Computed properties of CaZrN2O8 (P-3)

This crystal was modelled from SrHfP2O8 (P-3) by replacing P by N, then replacing Sr by Ca, then replacing Hf by Zr.

How was it computed?
We optimised the atoms and lattice with plane-wave r2SCAN in VASP, keeping the symmetry. We then ran the hybrid HSE06 (VASP) on the result. For comparison we relaxed it with PBEsol (VASP) and the machine-learned potential MACE-MPA-0.

Computing times, on virtual CPUs of a shared Intel Xeon server
Method | k-points | One run
r2SCAN (VASP) | 7×7×4 | 4.3 min on 1 CPU
PBEsol (VASP) | 7×7×4 | 2.3 min on 1 CPU
mBJ (VASP) | 7×7×4 | 6.7 min on 1 CPU
HSE06 (VASP) | 4×4×3 | 9.1 min on 16 CPUs
HSE12 (VASP) | 4×4×3 | 9.4 min on 16 CPUs
HSE06+BSE (VASP) | 6×6×3 | 11 min on 16 CPUs
MACE-MPA-0 | n/a | under 1 s on 1 CPU
One run is the wall time to compute the 12-atom cell from scratch, at fixed geometry with those k-points, plus any analysis of its bands, orbitals and charges, which differs between methods. Semilocal runs correct the energies, forces and stresses of HSE06 (VASP) and HSE12 (VASP) for a coarse k-mesh, and a single run's time leaves them out. The time of a method with +BSE in its name includes its semilocal bands and screening, but not the run whose gap it borrows.

A machine-learned potential finds that this structure, once disturbed, distorts and gains at least 80 meV per atom. The HSE06 k-mesh is coarse, which can put its gap about 0.05 eV off.

Where are the atoms?
The crystal is trigonal, P-3 (No. 147), with a = 4.614 Å, c = 7.132 Å. Its sites are O 2d (1/3, 2/3, 0.058), 6g (0.0632, 0.3704, 0.309); N 2d (1/3, 2/3, 0.242); Ca 1a (0, 0, 0); Zr 1b (0, 0, 1/2). Zr has 6 O at 2.09 Å; N has 4 O at 1.31 to 1.40 Å.

What is known of its stability?
At 0 K, PBEsol finds it unstable, with imaginary vibration at the zone centre (down to 70i cm⁻¹).

What does the calculation predict?
Band gap (eV): r2SCAN gives 3.63, HSE06 gives 4.86, PBEsol gives 3.24
Formation energy (eV/atom): r2SCAN gives −1.384, PBEsol gives −1.392, MACE-MPA-0 gives −1.342
Volume per atom (Å³): r2SCAN gives 10.96, PBEsol gives 10.90, MACE-MPA-0 gives 11.48
Bulk modulus (GPa): r2SCAN gives 65, PBEsol gives 59
Harmonic-mean hole mass (m_e): HSE06 gives 1.75
Mean electronic permittivity: PBEsol gives 3.94
Shear modulus (GPa): r2SCAN gives 34, PBEsol gives 29

In r2SCAN the gap is indirect; the valence edge is mainly O p; the conduction edge is mainly Zr d. Excitons were added by the Bethe-Salpeter equation (HSE06+BSE, in VASP), on r2SCAN bands moved rigidly to the gap of HSE06. In tests, such excitons' binding energies lay 10 to 90% above those of published calculations. The ions are held still. In a polar crystal their screening weakens the real binding, at times severalfold if it is well under 1 eV. The equation's k-mesh and limited bands can put its refractive index 5% off, or 10% near the absorption edge. HSE06's gap is often 1 to 3 eV too narrow in a wide-gap crystal, and about 1 eV in a thin film, which puts the excitons too low by as much, and an index up to 15% too high. In HSE06+BSE, the lowest direct exciton's binding energy is 1.14 eV, the lowest bright exciton's energy is 3.87 eV and the mean refractive index at 589 nm is 1.98. The binding energy counts from the smallest direct gap, and that exciton is bright.